Relaxed structures: Nb2VN3

One point defect at a time was put into Nb2VN3: V vacancy; Nb-on-V antisite; V-on-Nb antisite. The perfect cell has 24 atoms. Its lattice was held, and the atoms relaxed.

Nb2VN3 (R32), relaxed in r2SCAN (VASP):
{"group": "R32", "cell": {"a": 5.009, "c": 8.408}, "sites": [["N", "9e", 0, 0.665, 0.5], ["Nb", "6c", 0, 0, 0.3311], ["V", "3a", 0, 0, 0]]}

Nb2VN3 (R32), relaxed in PBEsol (VASP):
{"group": "R32", "cell": {"a": 4.976, "c": 8.351}, "sites": [["N", "9e", 0, 0.6642, 0.5], ["Nb", "6c", 0, 0, 0.3314], ["V", "3a", 0, 0, 0]]}

A neutral V vacancy in Nb2VN3 (R32), 24-atom cell, relaxed in r2SCAN (VASP):
{"group": "R32", "cell": {"a": 10.019, "c": 8.408}, "sites": [["N", "9e", 0, 0.1651, 0.5], ["N", "9e", 0, 0.6657, 0.5], ["N", "18f", 0.0017, 0.1774, 0.1763], ["Nb", "6c", 0, 0, 0.3213], ["Nb", "18f", 0.0021, 0.4979, 0.6693], ["V", "9d", 0, 0.4975, 0]]}

A neutral V vacancy in Nb2VN3 (R32), 24-atom cell, relaxed in PBEsol (VASP):
{"group": "R32", "cell": {"a": 9.953, "c": 8.351}, "sites": [["N", "9e", 0, 0.1653, 0.5], ["N", "9e", 0, 0.6664, 0.5], ["N", "18f", 0.002, 0.1781, 0.1766], ["Nb", "6c", 0, 0, 0.3216], ["Nb", "18f", 0.0029, 0.4987, 0.6692], ["V", "9d", 0, 0.4974, 0]]}

A neutral Nb-on-V antisite in Nb2VN3 (R32), 24-atom cell, relaxed in r2SCAN (VASP):
{"group": "R32", "cell": {"a": 10.019, "c": 8.408}, "sites": [["N", "9e", 0, 0.1679, 0.5], ["N", "9e", 0, 0.6678, 0.5], ["N", "18f", 0.0017, 0.1693, 0.1692], ["Nb", "3a", 0, 0, 0], ["Nb", "6c", 0, 0, 0.334], ["Nb", "18f", 0.0019, 0.5013, 0.331], ["V", "9d", 0, 0.4999, 0]]}

A neutral Nb-on-V antisite in Nb2VN3 (R32), 24-atom cell, relaxed in PBEsol (VASP):
{"group": "R32", "cell": {"a": 9.953, "c": 8.351}, "sites": [["N", "9e", 0, 0.1682, 0.5], ["N", "9e", 0, 0.6681, 0.5], ["N", "18f", 0.0022, 0.1697, 0.1694], ["Nb", "3a", 0, 0, 0], ["Nb", "6c", 0, 0, 0.3341], ["Nb", "18f", 0.0019, 0.5012, 0.3313], ["V", "9d", 0, 0.4999, 0]]}

A neutral V-on-Nb antisite in Nb2VN3 (R32), 24-atom cell, relaxed in r2SCAN (VASP):
{"group": "R3", "cell": {"a": 10.019, "c": 8.408}, "sites": [["N", "9b", 0.0005, 0.1662, 0.1668], ["N", "9b", 0.0005, 0.666, 0.1664], ["N", "9b", 0.1645, 0.0019, 0.8306], ["N", "9b", 0.1659, 0.0014, 0.5031], ["Nb", "3a", 0, 0, 0.3343], ["Nb", "9b", 0.0005, 0.5003, 0.6688], ["Nb", "9b", 0.0028, 0.5009, 0.3307], ["V", "3a", 0, 0, 0.669], ["V", "3a", 0, 0, 0.9968], ["V", "9b", 0.1676, 0.3355, 0.3336]]}

A neutral V-on-Nb antisite in Nb2VN3 (R32), 24-atom cell, relaxed in PBEsol (VASP):
{"group": "R3", "cell": {"a": 9.953, "c": 8.351}, "sites": [["N", "9b", 0.0006, 0.6681, 0.4997], ["N", "9b", 0.0009, 0.1662, 0.1668], ["N", "9b", 0.164, 0.0024, 0.8305], ["N", "9b", 0.166, 0.0015, 0.5033], ["Nb", "3a", 0, 0, 0.3345], ["Nb", "9b", 0.0005, 0.5002, 0.6685], ["Nb", "9b", 0.0026, 0.5009, 0.3309], ["V", "3a", 0, 0, 0.6688], ["V", "3a", 0, 0, 0.9971], ["V", "9b", 0.1677, 0.8323, 0.3336]]}
